Relaxed structures: Ti2TaNbC4

In Ti2TaNbC4, every Ti atom was replaced by V, Mo or Hf. Each began in the structure of Ti2TaNbC4, and the atoms and the lattice relaxed within its symmetry.

Ti2TaNbC4 (Pmm2), relaxed in vdW-DF3-opt1 (Quantum ESPRESSO):
{"group": "Pmm2", "cell": {"a": 3.104, "b": 4.392, "c": 6.196}, "sites": [["C", "1b", 0, 0.5, 0.5031], ["C", "1b", 0, 0.5, 0.9961], ["C", "1c", 0.5, 0, 0.256], ["C", "1c", 0.5, 0, 0.7445], ["Nb", "1a", 0, 0, 0.9963], ["Ta", "1d", 0.5, 0.5, 0.2528], ["Ti", "1a", 0, 0, 0.5032], ["Ti", "1d", 0.5, 0.5, 0.7479]]}

Ti2TaNbC4 (Pmm2), relaxed in LDA (VASP):
{"group": "Pmm2", "cell": {"a": 3.079, "b": 4.358, "c": 6.144}, "sites": [["C", "1b", 0, 0.5, 0.5037], ["C", "1b", 0, 0.5, 0.9957], ["C", "1c", 0.5, 0, 0.256], ["C", "1c", 0.5, 0, 0.7444], ["Nb", "1a", 0, 0, 0.9962], ["Ta", "1d", 0.5, 0.5, 0.2529], ["Ti", "1a", 0, 0, 0.5031], ["Ti", "1d", 0.5, 0.5, 0.7479]]}

V2TaNbC4 (Pmm2), relaxed in vdW-DF3-opt1 (Quantum ESPRESSO):
{"group": "Pmm2", "cell": {"a": 3.052, "b": 4.326, "c": 6.082}, "sites": [["C", "1b", 0, 0.5, 0.5117], ["C", "1b", 0, 0.5, 0.9926], ["C", "1c", 0.5, 0, 0.2596], ["C", "1c", 0.5, 0, 0.7361], ["Nb", "1a", 0, 0, 0.9897], ["Ta", "1d", 0.5, 0.5, 0.2584], ["V", "1a", 0, 0, 0.5072], ["V", "1d", 0.5, 0.5, 0.7448]]}

V2TaNbC4 (Pmm2), relaxed in r2SCAN (our DFT code):
{"group": "Pmm2", "cell": {"a": 3.062, "b": 4.339, "c": 6.104}, "sites": [["C", "1b", 0, 0.5, 0.5104], ["C", "1b", 0, 0.5, 0.994], ["C", "1c", 0.5, 0, 0.2589], ["C", "1c", 0.5, 0, 0.7367], ["Nb", "1a", 0, 0, 0.989], ["Ta", "1d", 0.5, 0.5, 0.259], ["V", "1a", 0, 0, 0.5084], ["V", "1d", 0.5, 0.5, 0.7436]]}

V2TaNbC4 (Pmm2), relaxed in HSE06 (our DFT code):
{"group": "Pmm2", "cell": {"a": 3.038, "b": 4.318, "c": 6.061}, "sites": [["C", "1b", 0, 0.5, 0.5125], ["C", "1b", 0, 0.5, 0.9927], ["C", "1c", 0.5, 0, 0.2593], ["C", "1c", 0.5, 0, 0.7352], ["Nb", "1a", 0, 0, 0.9877], ["Ta", "1d", 0.5, 0.5, 0.2591], ["V", "1a", 0, 0, 0.5095], ["V", "1d", 0.5, 0.5, 0.7442]]}

Mo2TaNbC4 (Pmm2), unstable to distortion according to a learned potential, relaxed in PBEsol (our DFT code):
{"group": "Pmm2", "cell": {"a": 3.105, "b": 4.4, "c": 6.187}, "sites": [["C", "1b", 0, 0.5, 0.0009], ["C", "1b", 0, 0.5, 0.503], ["C", "1c", 0.5, 0, 0.2512], ["C", "1c", 0.5, 0, 0.7448], ["Mo", "1a", 0, 0, 0.5008], ["Mo", "1d", 0.5, 0.5, 0.7513], ["Nb", "1a", 0, 0, 0.9946], ["Ta", "1d", 0.5, 0.5, 0.2534]]}

Mo2TaNbC4 (Pmm2), unstable to distortion according to a learned potential, relaxed in vdW-DF3-opt1 (Quantum ESPRESSO):
{"group": "Pmm2", "cell": {"a": 3.115, "b": 4.415, "c": 6.208}, "sites": [["C", "1b", 0, 0.5, 0.0012], ["C", "1b", 0, 0.5, 0.5028], ["C", "1c", 0.5, 0, 0.251], ["C", "1c", 0.5, 0, 0.745], ["Mo", "1a", 0, 0, 0.501], ["Mo", "1d", 0.5, 0.5, 0.7512], ["Nb", "1a", 0, 0, 0.9945], ["Ta", "1d", 0.5, 0.5, 0.2534]]}

Mo2TaNbC4 (Pmm2), unstable to distortion according to a learned potential, relaxed in r2SCAN (our DFT code):
{"group": "Pmm2", "cell": {"a": 3.125, "b": 4.429, "c": 6.226}, "sites": [["C", "1b", 0, 0.5, 0.0021], ["C", "1b", 0, 0.5, 0.5013], ["C", "1c", 0.5, 0, 0.2508], ["C", "1c", 0.5, 0, 0.7457], ["Mo", "1a", 0, 0, 0.5027], ["Mo", "1d", 0.5, 0.5, 0.7503], ["Nb", "1a", 0, 0, 0.9933], ["Ta", "1d", 0.5, 0.5, 0.254]]}

Mo2TaNbC4 (Pmm2), unstable to distortion according to a learned potential, relaxed in HSE06 (our DFT code):
{"group": "Pmm2", "cell": {"a": 3.101, "b": 4.392, "c": 6.208}, "sites": [["C", "1b", 0, 0.5, 0.0022], ["C", "1b", 0, 0.5, 0.5041], ["C", "1c", 0.5, 0, 0.2494], ["C", "1c", 0.5, 0, 0.744], ["Mo", "1a", 0, 0, 0.4985], ["Mo", "1d", 0.5, 0.5, 0.7543], ["Nb", "1a", 0, 0, 0.9938], ["Ta", "1d", 0.5, 0.5, 0.2537]]}

Hf2TaNbC4 (Pmm2), relaxed in vdW-DF3-opt1 (Quantum ESPRESSO):
{"group": "Pmm2", "cell": {"a": 3.199, "b": 4.539, "c": 6.412}, "sites": [["C", "1b", 0, 0.5, 0.0059], ["C", "1b", 0, 0.5, 0.4927], ["C", "1c", 0.5, 0, 0.2464], ["C", "1c", 0.5, 0, 0.7544], ["Hf", "1a", 0, 0, 0.499], ["Hf", "1d", 0.5, 0.5, 0.7523], ["Nb", "1a", 0, 0, 0.0014], ["Ta", "1d", 0.5, 0.5, 0.2479]]}

Hf2TaNbC4 (Pmm2), relaxed in LDA (VASP):
{"group": "Pmm2", "cell": {"a": 3.174, "b": 4.505, "c": 6.362}, "sites": [["C", "1b", 0, 0.5, 0.0056], ["C", "1b", 0, 0.5, 0.493], ["C", "1c", 0.5, 0, 0.2462], ["C", "1c", 0.5, 0, 0.7546], ["Hf", "1a", 0, 0, 0.499], ["Hf", "1d", 0.5, 0.5, 0.7521], ["Nb", "1a", 0, 0, 0.0013], ["Ta", "1d", 0.5, 0.5, 0.2481]]}

Hf2TaNbC4 (Pmm2), relaxed in r2SCAN (our DFT code):
{"group": "Pmm2", "cell": {"a": 3.211, "b": 4.559, "c": 6.436}, "sites": [["C", "1b", 0, 0.5, 0.0064], ["C", "1b", 0, 0.5, 0.4921], ["C", "1c", 0.5, 0, 0.2464], ["C", "1c", 0.5, 0, 0.7543], ["Hf", "1a", 0, 0, 0.499], ["Hf", "1d", 0.5, 0.5, 0.7524], ["Nb", "1a", 0, 0, 0.0015], ["Ta", "1d", 0.5, 0.5, 0.2478]]}

Hf2TaNbC4 (Pmm2), relaxed in HSE06 (our DFT code):
{"group": "Pmm2", "cell": {"a": 3.206, "b": 4.527, "c": 6.441}, "sites": [["C", "1b", 0, 0.5, 0.0062], ["C", "1b", 0, 0.5, 0.4919], ["C", "1c", 0.5, 0, 0.2462], ["C", "1c", 0.5, 0, 0.7547], ["Hf", "1a", 0, 0, 0.4989], ["Hf", "1d", 0.5, 0.5, 0.753], ["Nb", "1a", 0, 0, 0.002], ["Ta", "1d", 0.5, 0.5, 0.2471]]}

Mo2TaNbC4 (Pmm2), held on the lattice of Ti2TaNbC4, relaxed in PBEsol (our DFT code):
{"group": "Pmm2", "cell": {"a": 3.095, "b": 4.379, "c": 6.176}, "sites": [["C", "1b", 0, 0.5, 0.0008], ["C", "1b", 0, 0.5, 0.5032], ["C", "1c", 0.5, 0, 0.2512], ["C", "1c", 0.5, 0, 0.7447], ["Mo", "1a", 0, 0, 0.5006], ["Mo", "1d", 0.5, 0.5, 0.7515], ["Nb", "1a", 0, 0, 0.9948], ["Ta", "1d", 0.5, 0.5, 0.2533]]}

Mo2TaNbC4 (Pmm2), held on the lattice of Ti2TaNbC4, relaxed in vdW-DF3-opt1 (Quantum ESPRESSO):
{"group": "Pmm2", "cell": {"a": 3.104, "b": 4.392, "c": 6.196}, "sites": [["C", "1b", 0, 0.5, 0.0011], ["C", "1b", 0, 0.5, 0.5029], ["C", "1c", 0.5, 0, 0.251], ["C", "1c", 0.5, 0, 0.7449], ["Mo", "1a", 0, 0, 0.5007], ["Mo", "1d", 0.5, 0.5, 0.7514], ["Nb", "1a", 0, 0, 0.9946], ["Ta", "1d", 0.5, 0.5, 0.2534]]}

Mo2TaNbC4 (Pmm2), held on the lattice of Ti2TaNbC4, relaxed in r2SCAN (our DFT code):
{"group": "Pmm2", "cell": {"a": 3.115, "b": 4.41, "c": 6.22}, "sites": [["C", "1b", 0, 0.5, 0.0021], ["C", "1b", 0, 0.5, 0.5013], ["C", "1c", 0.5, 0, 0.2508], ["C", "1c", 0.5, 0, 0.7456], ["Mo", "1a", 0, 0, 0.5024], ["Mo", "1d", 0.5, 0.5, 0.7504], ["Nb", "1a", 0, 0, 0.9934], ["Ta", "1d", 0.5, 0.5, 0.2539]]}

Mo2TaNbC4 (Pmm2), held on the lattice of Ti2TaNbC4, relaxed in HSE06 (our DFT code):
{"group": "Pmm2", "cell": {"a": 3.099, "b": 4.375, "c": 6.205}, "sites": [["C", "1b", 0, 0.5, 0.0022], ["C", "1b", 0, 0.5, 0.5041], ["C", "1c", 0.5, 0, 0.2494], ["C", "1c", 0.5, 0, 0.7441], ["Mo", "1a", 0, 0, 0.498], ["Mo", "1d", 0.5, 0.5, 0.7546], ["Nb", "1a", 0, 0, 0.994], ["Ta", "1d", 0.5, 0.5, 0.2535]]}
